Relaxed structures: MnVAs2Br2

In MnVAs2Br2, every As atom was replaced by P, Sb or Bi. Each began in the structure of MnVAs2Br2, and the atoms and the lattice relaxed within its symmetry.

MnVSb2Br2 (Pm), held on the lattice of MnVAs2Br2, spin-polarized, relaxed in PBEsol (VASP):
{"group": "Pm", "cell": {"a": 5.761, "b": 3.449, "c": 6.079, "beta": 90.39}, "sites": [["Br", "1a", 0.2101, 0, 0.6505], ["Br", "1b", 0.2798, 0.5, 0.1477], ["Mn", "1a", 0.0151, 0, 0.0077], ["Sb", "1a", 0.7683, 0, 0.3358], ["Sb", "1b", 0.7457, 0.5, 0.8462], ["V", "1b", 0.4809, 0.5, 0.512]]}
